Relaxed structures: InAuZrTe3

Films of InAuZrTe3 with (010) faces were cut to different thicknesses. Each has the bulk's composition, and bare surfaces. Indices refer to the conventional cell of the ordered crystal (Cmcm). The in-plane lattice was held at the bulk's, and all atoms relaxed.

InAuZrTe3 (Cmcm), relaxed in PBEsol (VASP):
{"group": "Cmcm", "cell": {"a": 3.993, "b": 14.92, "c": 10.648}, "sites": [["Au", "4c", 0, 0.4623, 0.75], ["In", "4c", 0, 0.2302, 0.25], ["Te", "4c", 0, 0.0874, 0.75], ["Te", "8f", 0, 0.3581, 0.541], ["Zr", "4a", 0, 0, 0]]}

The (010) surface of InAuZrTe3 (Cmcm), 7.5 Å film, relaxed in r2SCAN (VASP):
12
Lattice="10.9345 0 0 0 4.1251 0 0 0 19.8686" pbc="T T F"
In 2.734 2.063 6.658
Te 0.382 0 7.839
Te 5.086 0 7.839
Te 8.201 2.063 8.794
Au 2.734 0 9.21
Zr 0 2.063 9.934
Zr 5.467 2.063 9.934
Au 8.201 0 10.658
Te 2.734 2.063 11.075
Te 5.849 0 12.029
Te 10.553 0 12.029
In 8.201 2.063 13.211

The (010) surface of InAuZrTe3 (Cmcm), 7.5 Å film, relaxed in PBEsol (VASP):
12
Lattice="10.6477 0 0 0 3.9932 0 0 0 19.8686" pbc="T T F"
In 2.662 1.997 6.675
Te 0.378 0 7.817
Te 4.946 0 7.817
Te 7.986 1.997 8.699
Au 2.662 0 9.281
Zr 0 1.997 9.934
Zr 5.324 1.997 9.934
Au 7.986 0 10.587
Te 2.662 1.997 11.169
Te 5.702 0 12.051
Te 10.27 0 12.051
In 7.986 1.997 13.194

The (010) surface of InAuZrTe3 (Cmcm), 14.9 Å film, relaxed in r2SCAN (VASP):
24
Lattice="10.9345 0 0 0 4.1251 0 0 0 27.328" pbc="T T F"
In 2.734 2.063 6.622
Te 0.38 0 7.804
Te 5.087 0 7.804
Te 8.201 2.063 8.605
Au 2.734 0 9.142
Zr 5.53 2.063 9.897
Zr 10.872 2.063 9.897
Au 8.201 0 10.409
Te 2.734 2.063 11.022
Te 5.961 0 11.97
Te 10.441 0 11.97
In 8.201 2.063 13.524
In 2.734 0 13.804
Te 0.494 2.063 15.358
Te 4.973 2.063 15.358
Te 8.201 0 16.306
Au 2.734 2.063 16.919
Zr 0.063 0 17.431
Zr 5.405 0 17.431
Au 8.201 2.063 18.186
Te 2.734 0 18.723
Te 5.848 2.063 19.524
Te 10.554 2.063 19.524
In 8.201 0 20.706

The (010) surface of InAuZrTe3 (Cmcm), 14.9 Å film, relaxed in PBEsol (VASP):
24
Lattice="10.6477 0 0 0 3.9932 0 0 0 27.328" pbc="T T F"
In 2.662 1.997 6.703
Te 0.364 0 7.838
Te 4.96 0 7.838
Te 7.986 1.997 8.611
Au 2.662 0 9.265
Zr 5.348 1.997 9.956
Zr 10.624 1.997 9.956
Au 7.986 0 10.462
Te 2.662 1.997 11.165
Te 5.79 0 12.07
Te 10.181 0 12.07
In 7.986 1.997 13.448
In 2.662 0 13.88
Te 0.466 1.997 15.258
Te 4.857 1.997 15.258
Te 7.986 0 16.163
Au 2.662 1.997 16.866
Zr 0.024 0 17.372
Zr 5.3 0 17.372
Au 7.986 1.997 18.063
Te 2.662 0 18.717
Te 5.687 1.997 19.49
Te 10.284 1.997 19.49
In 7.986 0 20.625

The (010) surface of InAuZrTe3 (Cmcm), 22.4 Å film, relaxed in r2SCAN (VASP):
36
Lattice="10.9345 0 0 0 4.1251 0 0 0 34.7874" pbc="T T F"
In 2.734 2.063 6.501
Te 0.384 0 7.691
Te 5.084 0 7.691
Te 8.201 2.063 8.509
Au 2.734 0 9.039
Zr 5.519 2.063 9.784
Zr 10.882 2.063 9.784
Au 8.201 0 10.317
Te 2.734 2.063 10.919
Te 5.947 0 11.861
Te 10.455 0 11.861
In 8.201 2.063 13.338
In 2.734 0 13.802
Te 0.474 2.063 15.314
Te 4.994 2.063 15.314
Te 8.201 0 16.147
Au 2.734 2.063 16.819
Zr 0 0 17.394
Zr 5.467 0 17.394
Au 8.201 2.063 17.968
Te 2.734 0 18.64
Te 5.941 2.063 19.474
Te 10.461 2.063 19.474
In 8.201 0 20.986
In 2.734 2.063 21.45
Te 0.48 0 22.926
Te 4.987 0 22.926
Te 8.201 2.063 23.868
Au 2.734 0 24.471
Zr 0.052 2.063 25.003
Zr 5.415 2.063 25.003
Au 8.201 0 25.749
Te 2.734 2.063 26.278
Te 5.851 0 27.097
Te 10.551 0 27.097
In 8.201 2.063 28.286

The (010) surface of InAuZrTe3 (Cmcm), 22.4 Å film, relaxed in PBEsol (VASP):
36
Lattice="10.6477 0 0 0 3.9932 0 0 0 34.7874" pbc="T T F"
In 2.662 1.997 6.695
Te 0.369 0 7.833
Te 4.955 0 7.833
Te 7.986 1.997 8.606
Au 2.662 0 9.27
Zr 5.346 1.997 9.95
Zr 10.626 1.997 9.95
Au 7.986 0 10.458
Te 2.662 1.997 11.171
Te 5.785 0 12.062
Te 10.186 0 12.062
In 7.986 1.997 13.409
In 2.662 0 13.932
Te 0.435 1.997 15.273
Te 4.889 1.997 15.273
Te 7.986 0 16.097
Au 2.662 1.997 16.821
Zr 0 0 17.394
Zr 5.324 0 17.394
Au 7.986 1.997 17.966
Te 2.662 0 18.69
Te 5.759 1.997 19.514
Te 10.213 1.997 19.514
In 7.986 0 20.856
In 2.662 1.997 21.378
Te 0.461 0 22.725
Te 4.863 0 22.725
Te 7.986 1.997 23.616
Au 2.662 0 24.33
Zr 0.022 1.997 24.837
Zr 5.302 1.997 24.837
Au 7.986 0 25.517
Te 2.662 1.997 26.181
Te 5.693 0 26.954
Te 10.279 0 26.954
In 7.986 1.997 28.092
